Relaxed structures: MgCdCu3Ga

In MgCdCu3Ga, every Ga atom was replaced by Al or Sn. Each began in the structure of MgCdCu3Ga, and the atoms and the lattice relaxed within its symmetry.

MgCdCu3Ga (P63mc), relaxed in MS0 (VASP):
{"group": "P6_3mc", "cell": {"a": 5.031, "c": 7.813}, "sites": [["Cd", "2b", "1/3", "2/3", 0.0631], ["Cu", "6c", 0.1709, 0.3418, 0.7502], ["Ga", "2a", 0, 0, 0.001], ["Mg", "2b", "1/3", "2/3", 0.4352]]}

MgCdCu3Ga (P63mc), relaxed in HSE06 (our DFT code):
{"group": "P6_3mc", "cell": {"a": 5.132, "c": 7.92}, "sites": [["Cd", "2b", "1/3", "2/3", 0.061], ["Cu", "6c", 0.1707, 0.3414, 0.7503], ["Ga", "2a", 0, 0, 0.0017], ["Mg", "2b", "1/3", "2/3", 0.4363]]}

MgCdCu3Ga (P63mc), relaxed in HSE12 (our DFT code):
{"group": "P6_3mc", "cell": {"a": 5.131, "c": 7.915}, "sites": [["Cd", "2b", "1/3", "2/3", 0.0605], ["Cu", "6c", 0.1706, 0.3412, 0.7504], ["Ga", "2a", 0, 0, 0.002], ["Mg", "2b", "1/3", "2/3", 0.4364]]}

MgCdCu3Ga (P63mc), relaxed in WC (SIESTA):
{"group": "P6_3mc", "cell": {"a": 5.04, "c": 7.835}, "sites": [["Cd", "2b", "1/3", "2/3", 0.0641], ["Cu", "6c", 0.1719, 0.3438, 0.7502], ["Ga", "2a", 0, 0, 0.001], ["Mg", "2b", "1/3", "2/3", 0.4344]]}

MgCdCu3Al (P63mc), relaxed in PBEsol (our DFT code):
{"group": "P6_3mc", "cell": {"a": 5.041, "c": 7.854}, "sites": [["Al", "2a", 0, 0, 0.0022], ["Cd", "2b", "1/3", "2/3", 0.0619], ["Cu", "6c", 0.1704, 0.3409, 0.7509], ["Mg", "2b", "1/3", "2/3", 0.4332]]}

MgCdCu3Al (P63mc), relaxed in HSE06 (our DFT code):
{"group": "P6_3mc", "cell": {"a": 5.125, "c": 7.928}, "sites": [["Al", "2a", 0, 0, 0.0027], ["Cd", "2b", "1/3", "2/3", 0.0601], ["Cu", "6c", 0.17, 0.34, 0.7509], ["Mg", "2b", "1/3", "2/3", 0.4346]]}

MgCdCu3Al (P63mc), relaxed in HSE12 (our DFT code):
{"group": "P6_3mc", "cell": {"a": 5.125, "c": 7.923}, "sites": [["Al", "2a", 0, 0, 0.003], ["Cd", "2b", "1/3", "2/3", 0.0597], ["Cu", "6c", 0.17, 0.3399, 0.7509], ["Mg", "2b", "1/3", "2/3", 0.4346]]}

MgCdCu3Al (P63mc), relaxed in WC (SIESTA):
{"group": "P6_3mc", "cell": {"a": 5.029, "c": 7.853}, "sites": [["Al", "2a", 0, 0, 0.0022], ["Cd", "2b", "1/3", "2/3", 0.0629], ["Cu", "6c", 0.171, 0.342, 0.7508], ["Mg", "2b", "1/3", "2/3", 0.4325]]}

MgCdCu3Sn (P63mc), relaxed in PBEsol (our DFT code):
{"group": "P6_3mc", "cell": {"a": 5.128, "c": 8.395}, "sites": [["Cd", "2b", "1/3", "2/3", 0.0769], ["Cu", "6c", 0.1743, 0.3486, 0.7481], ["Mg", "2b", "1/3", "2/3", 0.432], ["Sn", "2a", 0, 0, 0.4969]]}

MgCdCu3Sn (P63mc), relaxed in MS0 (VASP):
{"group": "P6_3mc", "cell": {"a": 5.13, "c": 8.351}, "sites": [["Cd", "2b", "1/3", "2/3", 0.0726], ["Cu", "6c", 0.1745, 0.349, 0.7497], ["Mg", "2b", "1/3", "2/3", 0.4297], ["Sn", "2a", 0, 0, 0.4985]]}

MgCdCu3Sn (P63mc), relaxed in HSE06 (our DFT code):
{"group": "P6_3mc", "cell": {"a": 5.207, "c": 8.504}, "sites": [["Cd", "2b", "1/3", "2/3", 0.0742], ["Cu", "6c", 0.1737, 0.3474, 0.7481], ["Mg", "2b", "1/3", "2/3", 0.4346], ["Sn", "2a", 0, 0, 0.4969]]}

MgCdCu3Sn (P63mc), relaxed in HSE12 (our DFT code):
{"group": "P6_3mc", "cell": {"a": 5.204, "c": 8.504}, "sites": [["Cd", "2b", "1/3", "2/3", 0.0733], ["Cu", "6c", 0.1734, 0.3469, 0.7482], ["Mg", "2b", "1/3", "2/3", 0.4349], ["Sn", "2a", 0, 0, 0.4971]]}

MgCdCu3Sn (P63mc), relaxed in WC (SIESTA):
{"group": "P6_3mc", "cell": {"a": 5.13, "c": 8.369}, "sites": [["Cd", "2b", "1/3", "2/3", 0.0762], ["Cu", "6c", 0.1755, 0.3509, 0.7484], ["Mg", "2b", "1/3", "2/3", 0.4315], ["Sn", "2a", 0, 0, 0.4971]]}

MgCdCu3Sn (P63mc), held on the lattice of MgCdCu3Ga, relaxed in r2SCAN (our DFT code):
{"group": "P6_3mc", "cell": {"a": 5.069, "c": 7.862}, "sites": [["Cd", "2b", "1/3", "2/3", 0.0706], ["Cu", "6c", 0.1769, 0.3537, 0.7489], ["Mg", "2b", "1/3", "2/3", 0.435], ["Sn", "2a", 0, 0, 0.4978]]}

MgCdCu3Sn (P63mc), held on the lattice of MgCdCu3Ga, relaxed in PBEsol (our DFT code):
{"group": "P6_3mc", "cell": {"a": 5.044, "c": 7.826}, "sites": [["Cd", "2b", "1/3", "2/3", 0.0702], ["Cu", "6c", 0.1767, 0.3535, 0.7491], ["Mg", "2b", "1/3", "2/3", 0.4343], ["Sn", "2a", 0, 0, 0.4982]]}

MgCdCu3Sn (P63mc), held on the lattice of MgCdCu3Ga, relaxed in HSE06 (our DFT code):
{"group": "P6_3mc", "cell": {"a": 5.132, "c": 7.92}, "sites": [["Cd", "2b", "1/3", "2/3", 0.0683], ["Cu", "6c", 0.1763, 0.3527, 0.749], ["Mg", "2b", "1/3", "2/3", 0.4363], ["Sn", "2a", 0, 0, 0.4982]]}

MgCdCu3Sn (P63mc), held on the lattice of MgCdCu3Ga, relaxed in HSE12 (our DFT code):
{"group": "P6_3mc", "cell": {"a": 5.131, "c": 7.915}, "sites": [["Cd", "2b", "1/3", "2/3", 0.0677], ["Cu", "6c", 0.1762, 0.3523, 0.7491], ["Mg", "2b", "1/3", "2/3", 0.4366], ["Sn", "2a", 0, 0, 0.4984]]}

MgCdCu3Sn (P63mc), held on the lattice of MgCdCu3Ga, relaxed in WC (SIESTA):
{"group": "P6_3mc", "cell": {"a": 5.04, "c": 7.835}, "sites": [["Cd", "2b", "1/3", "2/3", 0.0711], ["Cu", "6c", 0.1776, 0.3552, 0.7491], ["Mg", "2b", "1/3", "2/3", 0.4333], ["Sn", "2a", 0, 0, 0.4983]]}
